Computed properties of Nb2V2B3 (C2/m)

This crystal was modelled from Nb2V2C3 (C2/m) by replacing C by B.

Method
We optimised the atoms and lattice with plane-wave r2SCAN in our DFT code, keeping the symmetry. For comparison we relaxed it with the hybrid HSE06 (our DFT code), PBEsol (our DFT code) and the hybrid HSE12s+SOC (our DFT code).

Computing times, on virtual CPUs of a shared AMD EPYC server
Method | k-points | One run
r2SCAN (our DFT code) | 12×12×7 | 88 s on 1 CPU
r2SCAN (VASP) | 12×12×7 | not given
PBEsol (our DFT code) | 12×12×7 | 51 s on 1 CPU
SCAN+rVV10 (VASP) | 12×12×7 | not given
r2SCAN (our DFT code, second run) | 12×12×7 | 69 s on 1 CPU
HSE06 (our DFT code) | 10×10×6 | 47 s on 6 CPUs
HSE12s+SOC (our DFT code) | 10×10×6 | 2.8 min on 16 CPUs
One run is the wall time to compute the 7-atom cell from scratch, at fixed geometry with those k-points, plus any analysis of its bands, orbitals and charges, which differs between methods.

HSE06 tends to make a metal's bands too wide and its moments too large, so a GGA is often nearer to measurement. HSE12s+SOC tends to make a metal's bands too wide and its moments too large, so a GGA is often nearer to measurement. HSE12s is a refit of the screened hybrid HSE06, with more exact exchange of half the range. The density of states is a broadened average over interpolated bands, and can be 20% or more from the value at the Fermi level itself.

Structure
Monoclinic, C2/m (No. 12), with a = 10.559 Å, b = 3.179 Å, c = 5.283 Å, β = 104.0°
B 2a (0, 0, 0), 4i (0.2515, 0, 0.741)
V 4i (0.1393, 0, 0.359)
Nb 4i (0.3838, 0, 0.147)

Properties
Property | r2SCAN | HSE06 | PBEsol | HSE12s+SOC
Formation energy (eV/atom) | −0.435 | −0.515 | −0.385 | n/a
Volume per atom (Å³) | 12.29 | 12.07 | 12.03 | 12.02
Bulk modulus (GPa) | n/a | 206 | 196 | n/a
Density of states at E_F (states/eV per atom) | 0.41 | 0.28 | 0.47 | 0.28
Shear modulus (GPa) | n/a | 142 | 121 | n/a
Debye temperature from elasticity (K) | n/a | 683 | 632 | n/a
Highest phonon at Γ (cm⁻¹) | n/a | 711 | 688 | n/a

It has no band gap in r2SCAN, and the states at the Fermi level are mainly V d and Nb d. It has none in HSE06 or HSE12s+SOC either.

Stability
At 0 K, PBEsol finds no imaginary vibration at the zone centre.